Relaxed structures: TaCoAl2

A uniaxial stress strained TaCoAl2 along [010]. Positive strain is tensile. Indices refer to the conventional cell of the ordered crystal (Fmmm). On the tetragonal axes of the simpler crystal in which Co and Ta aren't told apart, [010] is of the type <100>. The atoms and the rest of the lattice relaxed, so that the only stress is the imposed one.

TaCoAl2 (Fmmm), -1.6% uniaxial strain along [010], spin-polarized, relaxed in PBEsol (VASP):
{"group": "Fmmm", "cell": {"a": 5.282, "b": 5.346, "c": 8.071}, "sites": [["Al", "8f", 0.25, 0.25, 0.25], ["Co", "4b", 0, 0, 0.5], ["Ta", "4a", 0, 0, 0]]}

TaCoAl2 (Fmmm), -0.8% uniaxial strain along [010], spin-polarized, relaxed in PBEsol (VASP):
{"group": "Fmmm", "cell": {"a": 5.325, "b": 5.344, "c": 8.04}, "sites": [["Al", "8f", 0.25, 0.25, 0.25], ["Co", "4b", 0, 0, 0.5], ["Ta", "4a", 0, 0, 0]]}

TaCoAl2 (Fmmm), +0.8% uniaxial strain along [010], spin-polarized, relaxed in PBEsol (VASP):
{"group": "Fmmm", "cell": {"a": 5.344, "b": 5.411, "c": 7.967}, "sites": [["Al", "8f", 0.25, 0.25, 0.25], ["Co", "4b", 0, 0, 0.5], ["Ta", "4a", 0, 0, 0]]}

TaCoAl2 (Fmmm), +1.6% uniaxial strain along [010], spin-polarized, relaxed in PBEsol (VASP):
{"group": "Fmmm", "cell": {"a": 5.348, "b": 5.454, "c": 7.924}, "sites": [["Al", "8f", 0.25, 0.25, 0.25], ["Co", "4b", 0, 0, 0.5], ["Ta", "4a", 0, 0, 0]]}

TaCoAl2 (Fmmm), +1.6% uniaxial strain along [010], other dimensions held, spin-polarized, relaxed in PBEsol (VASP):
{"group": "Fmmm", "cell": {"a": 5.344, "b": 5.454, "c": 8.005}, "sites": [["Al", "8f", 0.25, 0.25, 0.25], ["Co", "4b", 0, 0, 0.5], ["Ta", "4a", 0, 0, 0]]}
